Relaxed structures: SrCaGe

Films of SrCaGe with (10-10) faces were cut to different thicknesses. Each has the bulk's composition, and bare surfaces. Indices refer to the conventional cell of the ordered crystal (P-62m). The in-plane lattice was held at the bulk's, and all atoms relaxed.

SrCaGe (P-62m), relaxed in PBEsol:
{"group": "P-62m", "cell": {"a": 8.015, "c": 4.81}, "sites": [["Ca", "3g", 0, 0.7438, 0.5], ["Ge", "1a", 0, 0, 0], ["Ge", "2d", "1/3", "2/3", 0.5], ["Sr", "3f", 0, 0.419, 0]]}

SrCaGe (P-62m), relaxed in r2SCAN+D3(BJ):
{"group": "P-62m", "cell": {"a": 8.036, "c": 4.828}, "sites": [["Ca", "3g", 0, 0.743, 0.5], ["Ge", "1a", 0, 0, 0], ["Ge", "2d", "1/3", "2/3", 0.5], ["Sr", "3f", 0, 0.4189, 0]]}

The (10-10) surface of SrCaGe (P-62m), 6.9 Å film, relaxed in r2SCAN:
9
Lattice="8.0908 0 0 0 4.8624 0 0 0 18.8171" pbc="T T F"
Sr 1.576 0 6.177
Ge 0.177 2.431 7.274
Ca 5.352 2.431 7.554
Ge 4.27 0 9.409
Sr 7.571 0 9.409
Ca 2.267 2.431 9.409
Ca 5.352 2.431 11.263
Ge 0.177 2.431 11.543
Sr 1.576 0 12.64

The (10-10) surface of SrCaGe (P-62m), 6.9 Å film, relaxed in PBEsol:
9
Lattice="8.0154 0 0 0 4.81 0 0 0 18.8171" pbc="T T F"
Sr 1.63 0 6.254
Ge 0.163 2.405 7.281
Ca 5.281 2.405 7.57
Ge 4.198 0 9.409
Sr 7.486 0 9.409
Ca 2.223 2.405 9.409
Ca 5.281 2.405 11.247
Ge 0.163 2.405 11.536
Sr 1.63 0 12.563

The (10-10) surface of SrCaGe (P-62m), 6.9 Å film, relaxed in r2SCAN+D3(BJ):
9
Lattice="8.0367 0 0 0 4.8275 0 0 0 18.8171" pbc="T T F"
Sr 1.594 0 6.172
Ge 0.171 2.414 7.256
Ca 5.302 2.414 7.553
Ge 4.23 0 9.409
Sr 7.523 0 9.409
Ca 2.241 2.414 9.409
Ca 5.302 2.414 11.264
Ge 0.171 2.414 11.561
Sr 1.594 0 12.645

The (10-10) surface of SrCaGe (P-62m), 13.9 Å film, relaxed in r2SCAN:
18
Lattice="8.0908 0 0 0 4.8624 0 0 0 25.7587" pbc="T T F"
Sr 1.436 0 6.166
Ge 0.04 2.431 7.272
Ca 5.243 2.431 7.426
Ge 4.152 0 9.253
Ca 2.139 2.431 9.3
Sr 7.508 0 9.455
Ca 5.21 2.431 11.102
Ge 0.128 2.431 11.761
Sr 2.461 0 12.284
Sr 6.507 0 13.474
Ge 4.173 2.431 13.998
Ca 1.164 2.431 14.657
Sr 3.463 0 16.303
Ge 0.106 0 16.506
Ca 6.185 2.431 16.459
Ca 1.198 2.431 18.332
Ge 4.086 2.431 18.487
Sr 5.482 0 19.593

The (10-10) surface of SrCaGe (P-62m), 13.9 Å film, relaxed in PBEsol:
18
Lattice="8.0154 0 0 0 4.81 0 0 0 25.7587" pbc="T T F"
Sr 1.543 0 6.34
Ge 0.038 2.405 7.342
Ca 5.175 2.405 7.454
Ge 4.084 0 9.245
Ca 2.104 2.405 9.379
Sr 7.423 0 9.482
Ca 5.152 2.405 11.085
Ge 0.108 2.405 11.796
Sr 2.428 0 12.309
Sr 6.436 0 13.45
Ge 4.116 2.405 13.963
Ca 1.144 2.405 14.673
Sr 3.415 0 16.277
Ca 6.111 2.405 16.38
Ge 0.076 0 16.514
Ca 1.167 2.405 18.305
Ge 4.045 2.405 18.416
Sr 5.55 0 19.418

The (10-10) surface of SrCaGe (P-62m), 13.9 Å film, relaxed in r2SCAN+D3(BJ):
18
Lattice="8.0367 0 0 0 4.8275 0 0 0 25.7587" pbc="T T F"
Sr 1.46 0 6.2
Ge 0.041 2.414 7.293
Ca 5.197 2.414 7.442
Ge 4.117 0 9.271
Ca 2.12 2.414 9.33
Sr 7.458 0 9.471
Ca 5.171 2.414 11.105
Ge 0.124 2.414 11.769
Sr 2.44 0 12.294
Sr 6.459 0 13.464
Ge 4.142 2.414 13.99
Ca 1.153 2.414 14.654
Sr 3.439 0 16.288
Ca 6.139 2.414 16.429
Ge 0.099 0 16.488
Ca 1.178 2.414 18.317
Ge 4.059 2.414 18.466
Sr 5.479 0 19.558

The (10-10) surface of SrCaGe (P-62m), 20.8 Å film, relaxed in r2SCAN:
27
Lattice="8.0908 0 0 0 4.8624 0 0 0 32.7003" pbc="T T F"
Sr 1.358 0 6.088
Ge 8.09 2.431 7.222
Ca 5.205 2.431 7.408
Ge 4.122 0 9.252
Ca 2.097 2.431 9.253
Sr 7.473 0 9.424
Ca 5.164 2.431 11.086
Ge 0.088 2.431 11.695
Sr 2.422 0 12.252
Sr 6.48 0 13.419
Ge 4.134 2.431 14.002
Ca 1.128 2.431 14.551
Ge 0.087 0 16.35
Sr 3.469 0 16.35
Ca 6.101 2.431 16.35
Ca 1.128 2.431 18.149
Ge 4.134 2.431 18.698
Sr 6.48 0 19.281
Sr 2.422 0 20.448
Ge 0.088 2.431 21.005
Ca 5.164 2.431 21.615
Sr 7.473 0 23.277
Ge 4.122 0 23.448
Ca 2.097 2.431 23.447
Ca 5.205 2.431 25.292
Ge 8.09 2.431 25.479
Sr 1.358 0 26.613

The (10-10) surface of SrCaGe (P-62m), 20.8 Å film, relaxed in PBEsol:
27
Lattice="8.0154 0 0 0 4.81 0 0 0 32.7003" pbc="T T F"
Sr 1.472 0 6.293
Ge 0.002 2.405 7.32
Ca 5.143 2.405 7.476
Ge 4.06 0 9.286
Ca 2.067 2.405 9.358
Sr 7.393 0 9.486
Ca 5.108 2.405 11.115
Ge 0.072 2.405 11.752
Sr 2.391 0 12.311
Sr 6.41 0 13.443
Ge 4.085 2.405 14.019
Ca 1.103 2.405 14.582
Ge 0.079 0 16.35
Sr 3.436 0 16.35
Ca 6.043 2.405 16.35
Ca 1.103 2.405 18.118
Ge 4.085 2.405 18.681
Sr 6.41 0 19.258
Sr 2.391 0 20.39
Ge 0.072 2.405 20.948
Ca 5.108 2.405 21.585
Sr 7.393 0 23.215
Ca 2.067 2.405 23.343
Ge 4.06 0 23.415
Ca 5.143 2.405 25.225
Ge 0.002 2.405 25.38
Sr 1.472 0 26.408

The (10-10) surface of SrCaGe (P-62m), 20.8 Å film, relaxed in r2SCAN+D3(BJ):
27
Lattice="8.0367 0 0 0 4.8275 0 0 0 32.7003" pbc="T T F"
Sr 1.387 0 6.148
Ge 0.001 2.414 7.266
Ca 5.159 2.414 7.447
Ge 4.088 0 9.292
Ca 2.08 2.414 9.306
Sr 7.423 0 9.461
Ca 5.127 2.414 11.113
Ge 0.085 2.414 11.726
Sr 2.403 0 12.286
Sr 6.432 0 13.434
Ge 4.105 2.414 14.017
Ca 1.117 2.414 14.566
Ge 0.084 0 16.35
Sr 3.45 0 16.35
Ca 6.061 2.414 16.35
Ca 1.117 2.414 18.134
Ge 4.105 2.414 18.684
Sr 6.432 0 19.266
Sr 2.403 0 20.415
Ge 0.085 2.414 20.974
Ca 5.127 2.414 21.588
Sr 7.423 0 23.239
Ge 4.088 0 23.408
Ca 2.08 2.414 23.394
Ca 5.159 2.414 25.253
Ge 0.001 2.414 25.434
Sr 1.387 0 26.552
